Crystal record: InAl4P4As (I-4)

This crystal was derived from GaAl4P4As (I-4; itself made from AlP by substitution) by replacing Ga by In.

How was it computed?
The geometry is from r2SCAN (VASP, 520 eV cutoff) under symmetry constraints. Values from the hybrid HSE06 (VASP) and PBEsol (VASP) follow a separate relaxation.

Computing times, on virtual CPUs of a shared Intel Xeon server
Method | k-points | One run
r2SCAN (VASP) | 5×5×5 | not given
PBEsol (VASP) | 5×5×5 | not given
r2SCAN+D3(BJ) (GPAW) | 5×5×5 | 5.1 min on 2 CPUs
TASK (VASP) | 5×5×5 | not given
DD-r2SCANH (VASP) | 3×3×3 | not given
HSE06 (VASP) | 3×3×3 | not given
One run is the wall time to compute the 10-atom cell from scratch, at fixed geometry with those k-points, plus any analysis of its bands, orbitals and charges, which differs between methods. One run of DD-r2SCANH (VASP) leaves out the run for its permittivity. Semilocal runs correct the energies, forces and stresses of HSE06 (VASP) for a coarse k-mesh, and a single run's time leaves them out.

The formation energy's elemental references include orthorhombic P. The HSE06 k-mesh is coarse, which can put its gap about 0.05 eV off.

Where are the atoms?
The crystal is tetragonal (I-4). Its primitive cell in extended XYZ format, in Å:
10
Lattice="-4.4191 4.4191 2.799 4.4191 -4.4191 2.799 4.4191 4.4191 -2.799" pbc="T T T"
Al 3.52 2.646 1.443
Al 1.773 -0.899 1.356
Al 2.646 5.318 -1.443
Al 0.899 1.773 4.242
P 2.578 0.935 0.096
P 0.935 6.26 -0.096
P 3.484 -1.841 2.703
P 1.841 3.484 2.895
In 0 4.419 1.4
As 0 0 2.799

What does the calculation predict?
Property | r2SCAN | HSE06 | PBEsol
Band gap (eV) | 1.98 | 2.33 | 1.52
Formation energy (eV/atom) | −0.650 | −0.631 | −0.474
Volume per atom (Å³) | 21.86 | 21.84 | 21.81
Mean static permittivity | n/a | n/a | 11.4
Bulk modulus (GPa) | 83 | n/a | 80

In r2SCAN the gap is indirect; the valence edge is mainly P p and As p; the conduction edge is mainly Al p and P s.

What is known of its stability?
At 0 K, PBEsol finds no imaginary vibration at the zone centre.